Relaxed structures: La2Pd2PBiO2

In La2Pd2PBiO2, every La atom was replaced by Sc, Y or Lu. Each began in the structure of La2Pd2PBiO2, and the atoms and the lattice relaxed within its symmetry.

Sc2Pd2PBiO2 (P4mm), unstable to distortion according to a learned potential, relaxed in PBEsol:
{"group": "P4mm", "cell": {"a": 3.794, "c": 9.209}, "sites": [["Bi", "1a", 0, 0, 0.4626], ["O", "2c", 0, 0.5, 0.11], ["P", "1b", 0.5, 0.5, 0.849], ["Pd", "2c", 0, 0.5, 0.7042], ["Sc", "1a", 0, 0, 0.9978], ["Sc", "1b", 0.5, 0.5, 0.1912]]}

Sc2Pd2PBiO2 (P4mm), unstable to distortion according to a learned potential, relaxed in r2SCAN+D3(BJ)-ATM:
{"group": "P4mm", "cell": {"a": 3.787, "c": 9.341}, "sites": [["Bi", "1a", 0, 0, 0.4597], ["O", "2c", 0, 0.5, 0.1112], ["P", "1b", 0.5, 0.5, 0.8458], ["Pd", "2c", 0, 0.5, 0.7022], ["Sc", "1a", 0, 0, 0.001], ["Sc", "1b", 0.5, 0.5, 0.1959]]}

Sc2Pd2PBiO2 (P4mm), unstable to distortion according to a learned potential, relaxed in HSE06:
{"group": "P4mm", "cell": {"a": 3.778, "c": 9.509}, "sites": [["Bi", "1a", 0, 0, 0.4603], ["O", "2c", 0, 0.5, 0.1092], ["P", "1b", 0.5, 0.5, 0.8435], ["Pd", "2c", 0, 0.5, 0.7043], ["Sc", "1a", 0, 0, 0.003], ["Sc", "1b", 0.5, 0.5, 0.1953]]}

Y2Pd2PBiO2 (P4mm), relaxed in PBEsol:
{"group": "P4mm", "cell": {"a": 3.908, "c": 9.466}, "sites": [["Bi", "1a", 0, 0, 0.4704], ["O", "2c", 0, 0.5, 0.112], ["P", "1b", 0.5, 0.5, 0.8322], ["Pd", "2c", 0, 0.5, 0.6982], ["Y", "1a", 0, 0, 0.9905], ["Y", "1b", 0.5, 0.5, 0.2155]]}

Y2Pd2PBiO2 (P4mm), relaxed in r2SCAN+D3(BJ)-ATM:
{"group": "P4mm", "cell": {"a": 3.952, "c": 9.333}, "sites": [["Bi", "1a", 0, 0, 0.4682], ["O", "2c", 0, 0.5, 0.1152], ["P", "1b", 0.5, 0.5, 0.8272], ["Pd", "2c", 0, 0.5, 0.6948], ["Y", "1a", 0, 0, 0.9933], ["Y", "1b", 0.5, 0.5, 0.2203]]}

Y2Pd2PBiO2 (P4mm), relaxed in HSE06:
{"group": "P4mm", "cell": {"a": 3.906, "c": 9.767}, "sites": [["Bi", "1a", 0, 0, 0.4729], ["O", "2c", 0, 0.5, 0.1101], ["P", "1b", 0.5, 0.5, 0.8301], ["Pd", "2c", 0, 0.5, 0.7005], ["Y", "1a", 0, 0, 0.9926], ["Y", "1b", 0.5, 0.5, 0.2122]]}

Lu2Pd2PBiO2 (P4mm), relaxed in PBEsol:
{"group": "P4mm", "cell": {"a": 3.856, "c": 9.427}, "sites": [["Bi", "1a", 0, 0, 0.4661], ["Lu", "1a", 0, 0, 0.9915], ["Lu", "1b", 0.5, 0.5, 0.2113], ["O", "2c", 0, 0.5, 0.1104], ["P", "1b", 0.5, 0.5, 0.8381], ["Pd", "2c", 0, 0.5, 0.7007]]}

Lu2Pd2PBiO2 (P4mm), relaxed in r2SCAN+D3(BJ)-ATM:
{"group": "P4mm", "cell": {"a": 3.86, "c": 9.516}, "sites": [["Bi", "1a", 0, 0, 0.464], ["Lu", "1a", 0, 0, 0.9938], ["Lu", "1b", 0.5, 0.5, 0.213], ["O", "2c", 0, 0.5, 0.1114], ["P", "1b", 0.5, 0.5, 0.8361], ["Pd", "2c", 0, 0.5, 0.6997]]}

Lu2Pd2PBiO2 (P4mm), relaxed in HSE06:
{"group": "P4mm", "cell": {"a": 3.864, "c": 9.728}, "sites": [["Bi", "1a", 0, 0, 0.4683], ["Lu", "1a", 0, 0, 0.9943], ["Lu", "1b", 0.5, 0.5, 0.2096], ["O", "2c", 0, 0.5, 0.1091], ["P", "1b", 0.5, 0.5, 0.8342], ["Pd", "2c", 0, 0.5, 0.7022]]}

Lu2Pd2PBiO2 (P4mm), held on the lattice of La2Pd2PBiO2, relaxed in r2SCAN:
{"group": "P4mm", "cell": {"a": 4.234, "c": 8.833}, "sites": [["Bi", "1a", 0, 0, 0.4966], ["Lu", "1a", 0, 0, 0.9904], ["Lu", "1b", 0.5, 0.5, 0.1743], ["O", "2c", 0, 0.5, 0.1094], ["P", "1b", 0.5, 0.5, 0.8306], ["Pd", "2c", 0, 0.5, 0.7091]]}

Lu2Pd2PBiO2 (P4mm), held on the lattice of La2Pd2PBiO2, relaxed in PBEsol:
{"group": "P4mm", "cell": {"a": 4.201, "c": 8.645}, "sites": [["Bi", "1a", 0, 0, 0.4893], ["Lu", "1a", 0, 0, 0.9909], ["Lu", "1b", 0.5, 0.5, 0.1808], ["O", "2c", 0, 0.5, 0.111], ["P", "1b", 0.5, 0.5, 0.8319], ["Pd", "2c", 0, 0.5, 0.7071]]}

Lu2Pd2PBiO2 (P4mm), held on the lattice of La2Pd2PBiO2, relaxed in r2SCAN+D3(BJ)-ATM:
{"group": "P4mm", "cell": {"a": 4.226, "c": 8.745}, "sites": [["Bi", "1a", 0, 0, 0.4924], ["Lu", "1a", 0, 0, 0.9914], ["Lu", "1b", 0.5, 0.5, 0.1787], ["O", "2c", 0, 0.5, 0.1112], ["P", "1b", 0.5, 0.5, 0.83], ["Pd", "2c", 0, 0.5, 0.7071]]}

Lu2Pd2PBiO2 (P4mm), held on the lattice of La2Pd2PBiO2, relaxed in HSE06:
{"group": "P4mm", "cell": {"a": 4.25, "c": 8.694}, "sites": [["Bi", "1a", 0, 0, 0.4954], ["Lu", "1a", 0, 0, 0.991], ["Lu", "1b", 0.5, 0.5, 0.1789], ["O", "2c", 0, 0.5, 0.112], ["P", "1b", 0.5, 0.5, 0.8255], ["Pd", "2c", 0, 0.5, 0.707]]}
